Relaxed structures: GaTe

In GaTe, one Te atom in 16 was replaced by Cu or Pb. All runs used one cell of 32 atoms, in which the atoms and the lattice relaxed.

GaTe (P63/mmc), relaxed in LDA (CP2K):
{"group": "P6_3/mmc", "cell": {"a": 4.037, "c": 16.62}, "sites": [["Ga", "4f", "1/3", "2/3", 0.6776], ["Te", "4f", "1/3", "2/3", 0.1016]]}

Cu substituting for Te in GaTe (P63/mmc), 1 in 16, relaxed in r2SCAN+D3(BJ) (our DFT code):
{"group": "P3m1", "cell": {"a": 8.089, "c": 16.83}, "sites": [["Cu", "1a", 0, 0, 0.615], ["Ga", "1a", 0, 0, 0.1786], ["Ga", "1a", 0, 0, 0.3224], ["Ga", "1c", "2/3", "1/3", 0.6742], ["Ga", "1c", "2/3", "1/3", 0.8182], ["Ga", "3d", 0.0009, 0.5004, 0.3249], ["Ga", "3d", 0.0011, 0.5005, 0.1807], ["Ga", "3d", 0.1594, 0.3188, 0.6737], ["Ga", "3d", 0.1651, 0.3301, 0.8188], ["Te", "1a", 0, 0, 0.8971], ["Te", "1c", "2/3", "1/3", 0.1062], ["Te", "1c", "2/3", "1/3", 0.3988], ["Te", "3d", 0.0012, 0.5006, 0.6004], ["Te", "3d", 0.1652, 0.3304, 0.3999], ["Te", "3d", 0.1672, 0.3344, 0.1046], ["Te", "3d", 0.5002, 0.0004, 0.8933]]}

Cu substituting for Te in GaTe (P63/mmc), 1 in 16, relaxed in rVV10 (our DFT code):
{"group": "P3m1", "cell": {"a": 8.282, "c": 16.764}, "sites": [["Cu", "1a", 0, 0, 0.6128], ["Ga", "1a", 0, 0, 0.1762], ["Ga", "1a", 0, 0, 0.3237], ["Ga", "1c", "2/3", "1/3", 0.673], ["Ga", "1c", "2/3", "1/3", 0.8207], ["Ga", "3d", 0.0011, 0.5005, 0.1784], ["Ga", "3d", 0.0011, 0.5006, 0.3263], ["Ga", "3d", 0.1587, 0.3173, 0.6718], ["Ga", "3d", 0.1649, 0.3297, 0.8209], ["Te", "1a", 0, 0, 0.9015], ["Te", "1c", "2/3", "1/3", 0.1022], ["Te", "1c", "2/3", "1/3", 0.4016], ["Te", "3d", 0.0013, 0.5006, 0.5976], ["Te", "3d", 0.1651, 0.3301, 0.4033], ["Te", "3d", 0.1673, 0.3346, 0.1006], ["Te", "3d", 0.5002, 0.0004, 0.8974]]}

Cu substituting for Te in GaTe (P63/mmc), 1 in 16, relaxed in r2SCAN+rVV10 (our DFT code):
{"group": "P3m1", "cell": {"a": 8.088, "c": 16.816}, "sites": [["Cu", "1a", 0, 0, 0.6142], ["Ga", "1a", 0, 0, 0.1785], ["Ga", "1a", 0, 0, 0.3224], ["Ga", "1c", "2/3", "1/3", 0.6743], ["Ga", "1c", "2/3", "1/3", 0.8185], ["Ga", "3d", 0.0008, 0.5004, 0.325], ["Ga", "3d", 0.0011, 0.5005, 0.1806], ["Ga", "3d", 0.1591, 0.3181, 0.6736], ["Ga", "3d", 0.165, 0.3299, 0.8189], ["Te", "1a", 0, 0, 0.8975], ["Te", "1c", "2/3", "1/3", 0.1058], ["Te", "1c", "2/3", "1/3", 0.3992], ["Te", "3d", 0.0012, 0.5006, 0.6003], ["Te", "3d", 0.1652, 0.3303, 0.4003], ["Te", "3d", 0.1673, 0.3345, 0.1042], ["Te", "3d", 0.5001, 0.0002, 0.8937]]}

Cu substituting for Te in GaTe (P63/mmc), 1 in 16, relaxed in HSE06+D3(BJ) (our DFT code):
{"group": "P3m1", "cell": {"a": 7.996, "c": 16.165}, "sites": [["Cu", "1a", 0, 0, 0.5914], ["Ga", "1a", 0, 0, 0.1763], ["Ga", "1a", 0, 0, 0.3256], ["Ga", "1c", "2/3", "1/3", 0.6729], ["Ga", "1c", "2/3", "1/3", 0.8225], ["Ga", "3d", 0.0004, 0.5002, 0.3288], ["Ga", "3d", 0.001, 0.5005, 0.179], ["Ga", "3d", 0.1534, 0.3068, 0.6694], ["Ga", "3d", 0.1642, 0.3284, 0.8202], ["Te", "1a", 0, 0, 0.9036], ["Te", "1c", "2/3", "1/3", 0.1011], ["Te", "1c", "2/3", "1/3", 0.406], ["Te", "3d", 0.0017, 0.5009, 0.8987], ["Te", "3d", 0.0018, 0.5009, 0.5972], ["Te", "3d", 0.1648, 0.3296, 0.4074], ["Te", "3d", 0.1673, 0.3346, 0.0995]]}

Cu substituting for Te in GaTe (P63/mmc), 1 in 16, relaxed in LDA (CP2K):
{"group": "P3m1", "cell": {"a": 8.025, "c": 16.457}, "sites": [["Cu", "1a", 0, 0, 0.6139], ["Ga", "1a", 0, 0, 0.1773], ["Ga", "1a", 0, 0, 0.3232], ["Ga", "1c", "2/3", "1/3", 0.6732], ["Ga", "1c", "2/3", "1/3", 0.8194], ["Ga", "3d", 0.0008, 0.5004, 0.1795], ["Ga", "3d", 0.0009, 0.5004, 0.3258], ["Ga", "3d", 0.1586, 0.3171, 0.6725], ["Ga", "3d", 0.1651, 0.3303, 0.8196], ["Te", "1a", 0, 0, 0.9], ["Te", "1c", "2/3", "1/3", 0.1027], ["Te", "1c", "2/3", "1/3", 0.4019], ["Te", "3d", 0.0016, 0.5008, 0.5977], ["Te", "3d", 0.1652, 0.3303, 0.403], ["Te", "3d", 0.1673, 0.3346, 0.1014], ["Te", "3d", 0.5002, 0.0003, 0.8965]]}

Pb substituting for Te in GaTe (P63/mmc), 1 in 16, relaxed in r2SCAN+D3(BJ) (our DFT code) (doubtful):
{"group": "P3m1", "cell": {"a": 8.117, "c": 16.977}, "sites": [["Ga", "1a", 0, 0, 0.1777], ["Ga", "1a", 0, 0, 0.3206], ["Ga", "1c", "2/3", "1/3", 0.679], ["Ga", "1c", "2/3", "1/3", 0.8225], ["Ga", "3d", 0.1557, 0.3115, 0.6805], ["Ga", "3d", 0.1657, 0.3315, 0.824], ["Ga", "3d", 0.5003, 0.0006, 0.1779], ["Ga", "3d", 0.5009, 0.0018, 0.3209], ["Pb", "1a", 0, 0, 0.5747], ["Te", "1a", 0, 0, 0.9005], ["Te", "1c", "2/3", "1/3", 0.1034], ["Te", "1c", "2/3", "1/3", 0.3963], ["Te", "3d", 0.0036, 0.5018, 0.6088], ["Te", "3d", 0.1668, 0.3337, 0.1041], ["Te", "3d", 0.1669, 0.3338, 0.3947], ["Te", "3d", 0.5006, 0.0011, 0.8975]]}

Pb substituting for Te in GaTe (P63/mmc), 1 in 16, relaxed in rVV10 (our DFT code):
{"group": "P3m1", "cell": {"a": 8.304, "c": 16.945}, "sites": [["Ga", "1a", 0, 0, 0.1757], ["Ga", "1a", 0, 0, 0.3219], ["Ga", "1c", "2/3", "1/3", 0.6768], ["Ga", "1c", "2/3", "1/3", 0.8239], ["Ga", "3d", 0.1547, 0.3094, 0.6785], ["Ga", "3d", 0.166, 0.332, 0.8258], ["Ga", "3d", 0.5004, 0.0009, 0.1763], ["Ga", "3d", 0.5013, 0.0025, 0.3229], ["Pb", "1a", 0, 0, 0.5694], ["Te", "1a", 0, 0, 0.9039], ["Te", "1c", "2/3", "1/3", 0.0999], ["Te", "1c", "2/3", "1/3", 0.4005], ["Te", "3d", 0.0037, 0.5019, 0.6055], ["Te", "3d", 0.1669, 0.3337, 0.3984], ["Te", "3d", 0.167, 0.3339, 0.1008], ["Te", "3d", 0.5008, 0.0017, 0.9012]]}

Pb substituting for Te in GaTe (P63/mmc), 1 in 16, relaxed in r2SCAN+rVV10 (our DFT code):
{"group": "P3m1", "cell": {"a": 8.114, "c": 16.929}, "sites": [["Ga", "1a", 0, 0, 0.178], ["Ga", "1a", 0, 0, 0.3213], ["Ga", "1c", "2/3", "1/3", 0.6783], ["Ga", "1c", "2/3", "1/3", 0.8222], ["Ga", "3d", 0.1553, 0.3105, 0.6796], ["Ga", "3d", 0.1656, 0.3313, 0.8236], ["Ga", "3d", 0.5003, 0.0005, 0.1782], ["Ga", "3d", 0.5008, 0.0017, 0.3217], ["Pb", "1a", 0, 0, 0.5734], ["Te", "1a", 0, 0, 0.9007], ["Te", "1c", "2/3", "1/3", 0.1033], ["Te", "1c", "2/3", "1/3", 0.3975], ["Te", "3d", 0.0037, 0.5018, 0.6078], ["Te", "3d", 0.1668, 0.3336, 0.396], ["Te", "3d", 0.1669, 0.3337, 0.1039], ["Te", "3d", 0.5005, 0.001, 0.8975]]}

Pb substituting for Te in GaTe (P63/mmc), 1 in 16, relaxed in HSE06+D3(BJ) (VASP):
{"group": "P3m1", "cell": {"a": 8.012, "c": 16.442}, "sites": [["Ga", "1a", 0, 0, 0.1754], ["Ga", "1a", 0, 0, 0.3225], ["Ga", "1c", "2/3", "1/3", 0.6759], ["Ga", "1c", "2/3", "1/3", 0.8237], ["Ga", "3d", 0.1539, 0.3077, 0.6785], ["Ga", "3d", 0.1655, 0.331, 0.8262], ["Ga", "3d", 0.5006, 0.0012, 0.1759], ["Ga", "3d", 0.5015, 0.0031, 0.3233], ["Pb", "1a", 0, 0, 0.5671], ["Te", "1a", 0, 0, 0.9062], ["Te", "1c", "2/3", "1/3", 0.0979], ["Te", "1c", "2/3", "1/3", 0.4028], ["Te", "3d", 0.0051, 0.5025, 0.604], ["Te", "3d", 0.1671, 0.3342, 0.0992], ["Te", "3d", 0.1671, 0.3342, 0.3999], ["Te", "3d", 0.5007, 0.0015, 0.9023]]}

Pb substituting for Te in GaTe (P63/mmc), 1 in 16, relaxed in LDA (CP2K):
{"group": "P3m1", "cell": {"a": 8.042, "c": 16.588}, "sites": [["Ga", "1a", 0, 0, 0.1775], ["Ga", "1a", 0, 0, 0.3225], ["Ga", "1c", "2/3", "1/3", 0.6772], ["Ga", "1c", "2/3", "1/3", 0.8228], ["Ga", "3d", 0.154, 0.3079, 0.6781], ["Ga", "3d", 0.1655, 0.331, 0.8237], ["Ga", "3d", 0.5003, 0.0006, 0.1777], ["Ga", "3d", 0.5009, 0.0018, 0.323], ["Pb", "1a", 0, 0, 0.5719], ["Te", "1a", 0, 0, 0.903], ["Te", "1c", "2/3", "1/3", 0.1008], ["Te", "1c", "2/3", "1/3", 0.4006], ["Te", "3d", 0.0038, 0.5019, 0.6051], ["Te", "3d", 0.1668, 0.3336, 0.3993], ["Te", "3d", 0.1669, 0.3337, 0.1015], ["Te", "3d", 0.5004, 0.0007, 0.8995]]}
